Relaxed structures: CdSe

In CdSe, every Cd atom was replaced by Mg, Ge or Sn. Each began in the structure of CdSe, and the atoms and the lattice relaxed within its symmetry.

SnSe (Fm-3m), held on the lattice of CdSe, relaxed in PBE (VASP):
{"group": "Fm-3m", "cell": {"a": 5.748}, "sites": [["Se", "4b", 0, 0, 0.5], ["Sn", "4a", 0, 0, 0]]}

SnSe (Fm-3m), held on the lattice of CdSe, relaxed in r2SCAN (VASP):
{"group": "Fm-3m", "cell": {"a": 5.696}, "sites": [["Se", "4b", 0, 0, 0.5], ["Sn", "4a", 0, 0, 0]]}
